Relaxed structures: Ga2S3

In Ga2S3, a fraction x of the Ga atoms was replaced by In. Every composition used one cell of 10 atoms with 4 of these sites, and the atoms and the lattice relaxed.

Ga2S3 (Cc), relaxed in r2SCAN (VASP):
{"group": "Cc", "cell": {"a": 11.234, "b": 6.449, "c": 7.057, "beta": 121.07}, "sites": [["Ga", "4a", 0.1585, 0.4028, 0.4896], ["Ga", "4a", 0.4996, 0.4337, 0.4998], ["S", "4a", 0.0292, 0.4134, 0.1068], ["S", "4a", 0.2021, 0.0889, 0.6327], ["S", "4a", 0.3626, 0.4116, 0.1164]]}

Ga2S3 (Cc), relaxed in TPSS (VASP):
{"group": "Cc", "cell": {"a": 11.374, "b": 6.518, "c": 7.082, "beta": 121.07}, "sites": [["Ga", "4a", 0.1591, 0.4018, 0.4893], ["Ga", "4a", 0.4997, 0.4353, 0.4985], ["S", "4a", 0.0305, 0.4112, 0.1057], ["S", "4a", 0.2006, 0.0914, 0.6371], ["S", "4a", 0.3621, 0.4133, 0.1146]]}

Ga2S3 (Cc), relaxed in WC (SIESTA):
{"group": "Cc", "cell": {"a": 11.071, "b": 6.37, "c": 7.016, "beta": 120.86}, "sites": [["Ga", "4a", 0.0003, 0.0674, 0], ["Ga", "4a", 0.1596, 0.4039, 0.4919], ["S", "4a", 0.0204, 0.4206, 0.1059], ["S", "4a", 0.2103, 0.0826, 0.6353], ["S", "4a", 0.3615, 0.3939, 0.1122]]}

InGa3S6 (P1), relaxed in PBEsol (VASP):
10
Lattice="5.6857 -3.2687 -0.0818 5.6683 3.2399 0.0003 -3.7579 0.0871 6.0259" pbc="T T T"
In 5.744 -2.827 0.417
S 2.256 -0.532 0.508
S 9.217 -0.787 0.65
S 5.552 -0.31 0.591
Ga 5.58 -0.477 2.905
Ga 3.59 2.785 3.053
S -0.061 0.544 3.303
S 3.648 0.529 3.659
S 7.425 0.576 3.745
Ga 3.799 0.706 5.973

InGa3S6 (P1), relaxed in HSE06 (VASP):
10
Lattice="5.7787 -3.3088 -0.0581 5.761 3.2791 0.0221 -3.7948 0.0858 6.0835" pbc="T T T"
In 5.82 -2.862 0.414
S 2.209 -0.567 0.57
S 5.704 -0.35 0.635
S 9.372 -0.733 0.704
Ga 5.697 -0.497 2.954
Ga 3.664 2.831 3.083
S -0.103 0.572 3.335
S 3.802 0.579 3.727
S 7.563 0.504 3.825
Ga 3.888 0.719 6.048

InGaS3 (Cc), relaxed in r2SCAN (VASP):
{"group": "Cc", "cell": {"a": 11.701, "b": 6.742, "c": 7.269, "beta": 121.22}, "sites": [["Ga", "4a", 0.0023, 0.068, 0.995], ["In", "4a", 0.1582, 0.3943, 0.4869], ["S", "4a", 0.0186, 0.4002, 0.0879], ["S", "4a", 0.1994, 0.076, 0.6557], ["S", "4a", 0.3736, 0.4209, 0.1196]]}

InGaS3 (Cc), relaxed in PBEsol (VASP):
{"group": "Cc", "cell": {"a": 11.543, "b": 6.666, "c": 7.199, "beta": 121.12}, "sites": [["Ga", "4a", 0.4973, 0.4307, 0.5056], ["In", "4a", 0.3411, 0.1054, 0.0114], ["S", "4a", 0.127, 0.088, 0.3838], ["S", "4a", 0.2963, 0.4275, 0.8414], ["S", "4a", 0.4862, 0.0961, 0.4126]]}

InGaS3 (Cc), relaxed in LDA (Quantum ESPRESSO):
{"group": "Cc", "cell": {"a": 11.267, "b": 6.518, "c": 7.119, "beta": 120.95}, "sites": [["Ga", "4a", 0.4976, 0.427, 0.5056], ["In", "4a", 0.341, 0.1056, 0.0087], ["S", "4a", 0.1272, 0.0969, 0.3852], ["S", "4a", 0.2909, 0.4362, 0.8457], ["S", "4a", 0.4912, 0.0896, 0.4097]]}

InGaS3 (Cc), relaxed in TPSS (VASP):
{"group": "Cc", "cell": {"a": 11.975, "b": 6.869, "c": 7.298, "beta": 121.54}, "sites": [["Ga", "4a", 0.0029, 0.0651, 0.993], ["In", "4a", 0.1589, 0.3937, 0.4856], ["S", "4a", 0.0224, 0.3948, 0.0837], ["S", "4a", 0.1946, 0.0844, 0.6658], ["S", "4a", 0.3733, 0.4282, 0.1171]]}

InGaS3 (Cc), relaxed in HSE06 (VASP):
{"group": "Cc", "cell": {"a": 11.807, "b": 6.794, "c": 7.28, "beta": 121.52}, "sites": [["Ga", "4a", 0.0024, 0.0657, 0.995], ["In", "4a", 0.1578, 0.3948, 0.4853], ["S", "4a", 0.0222, 0.3966, 0.0867], ["S", "4a", 0.1965, 0.0821, 0.6583], ["S", "4a", 0.3733, 0.427, 0.1199]]}

InGaS3 (Cc), relaxed in WC (SIESTA):
{"group": "Cc", "cell": {"a": 11.446, "b": 6.616, "c": 7.215, "beta": 120.74}, "sites": [["Ga", "4a", 0.4972, 0.4285, 0.5053], ["In", "4a", 0.3404, 0.105, 0.0086], ["S", "4a", 0.1273, 0.1003, 0.3857], ["S", "4a", 0.2908, 0.4354, 0.845], ["S", "4a", 0.4922, 0.0901, 0.4102]]}

In3GaS6 (P1), relaxed in PBEsol (VASP):
10
Lattice="5.8063 -3.3551 0.0295 5.8412 3.4155 -0.025 -3.8083 -0.0704 6.2872" pbc="T T T"
S 5.655 -0.644 0.65
S 9.699 -0.529 0.645
S 1.746 -0.495 0.852
In 5.848 -0.707 3.137
In 4.024 2.91 3.129
S 3.714 0.5 3.711
S 7.733 0.73 3.924
S 0.099 0.504 4.152
In 3.838 0.633 6.192
Ga 1.986 -2.935 6.265

In3GaS6 (P1), relaxed in HSE06 (VASP):
10
Lattice="5.9396 -3.4182 0.0412 5.9759 3.4809 -0.0212 -3.8876 -0.079 6.3356" pbc="T T T"
S 5.894 -0.705 0.663
S 9.913 -0.428 0.69
S 1.699 -0.563 0.86
In 5.988 -0.728 3.154
In 4.113 2.979 3.157
S 3.904 0.557 3.748
S 7.912 0.64 3.986
S 0.013 0.562 4.182
In 3.937 0.639 6.231
Ga 2.035 -3.018 6.324

In2S3 (Cc), relaxed in r2SCAN (VASP):
{"group": "Cc", "cell": {"a": 12.149, "b": 7.004, "c": 7.409, "beta": 123.31}, "sites": [["In", "4a", 0.021, 0.0742, 0.0792], ["In", "4a", 0.1634, 0.4183, 0.5057], ["S", "4a", 0.0169, 0.437, 0.1014], ["S", "4a", 0.1863, 0.0691, 0.5216], ["S", "4a", 0.3645, 0.3959, 0.1373]]}

In2S3 (Cc), relaxed in TPSS (VASP):
{"group": "Cc", "cell": {"a": 12.415, "b": 7.083, "c": 7.472, "beta": 122.86}, "sites": [["In", "4a", 0.0197, 0.074, 0.0798], ["In", "4a", 0.1651, 0.4171, 0.505], ["S", "4a", 0.0219, 0.4367, 0.1037], ["S", "4a", 0.1806, 0.0677, 0.5148], ["S", "4a", 0.3648, 0.4011, 0.142]]}
